Crystal record: Tl2MnBr2Cl4 (I4/mmm)

Tl2MnBr2Cl4 was built from Tl2MnBr6 (Fm-3m) by replacing 66.7% of the Br by Cl in an ordered pattern.

Structure relaxed by PBEsol in the program VASP. Also run on that structure: G0W0@r2SCAN (VASP). Relaxed separately: the machine-learned potential PET-OMat-S.

Computing times, on virtual CPUs of a shared Intel Xeon server
Method | k-points | One run
PBEsol (VASP) | 4×4×4 | not given
r2SCAN (GPAW) | 4×4×4 | 5.5 min on 8 CPUs
r2SCANh (VASP) | 3×3×3 | not given
HSE06 (VASP) | 3×3×3 | not given
G0W0@r2SCAN (VASP) | 2×2×2 | not given
evGW@r2SCAN (VASP) | 2×2×2 | not given
PET-OMat-S | n/a | under 1 s on 1 CPU
PBEsol+DMFT (w2dynamics) | 6×6×6 | not given
One run is the wall time to compute the 9-atom cell from scratch, at fixed geometry with those k-points, plus any analysis of its bands, orbitals and charges, which differs between methods. DMFT's k-points and times are for primitive cells, which can have fewer atoms, and one run covers its bands and all the iterations of its loop.

The G0W0@r2SCAN gap is rough, as its basis and k-mesh aren't fully converged. Spin-orbit coupling is left out of the properties listed below, though the crystal holds Tl. The formation energy's elemental references include the Br2 molecule and antiferromagnetic fcc Mn. The spins were started parallel, and another order may lie lower.

Band gap (eV): PBEsol gives 0.59, G0W0@r2SCAN gives 2.13
Formation energy (eV/atom): PBEsol gives −0.955, PET-OMat-S gives −1.089
Spin moment per atom (μB): PBEsol gives 0.33
Volume per atom (Å³): PBEsol gives 25.59, PET-OMat-S gives 28.94

In PBEsol the valence edge is mainly Br p; the conduction edge is mainly Mn d and Br p. evGW@r2SCAN tends to overestimate gaps. The self-consistent evGW@r2SCAN in the program VASP gives a band gap of 2.86 eV. Dynamical mean-field theory (PBEsol+DMFT in w2dynamics; U = 6.8 eV and J = 0.76 eV on Mn d; a static U of 3 eV on Br p and 4 eV on Cl p) describes the paramagnet at 600 K. Such results depend on U and J, and a gap is typically 0.6 eV off. The paramagnet is an insulator, whose states are 1% Mn d just below the gap and 43% just above. It has a gap of about 1.0 eV and unscreened d moments of up to 3.2 μB.

At 0 K, PBEsol finds a vibration that is very soft or unstable.

The crystal is tetragonal (I4/mmm). Its primitive cell in extended XYZ format, in Å:
9
Lattice="0 4.9276 4.8342 4.8342 0 4.8342 4.8342 4.9276 0" pbc="T T T"
Mn 0 0 0
Cl 2.244 4.928 4.834
Cl 7.424 4.928 4.834
Cl 4.834 4.928 2.244
Cl 4.834 4.928 7.424
Br 4.834 2.429 4.834
Br 4.834 7.426 4.834
Tl 2.417 2.464 2.417
Tl 7.251 7.391 7.251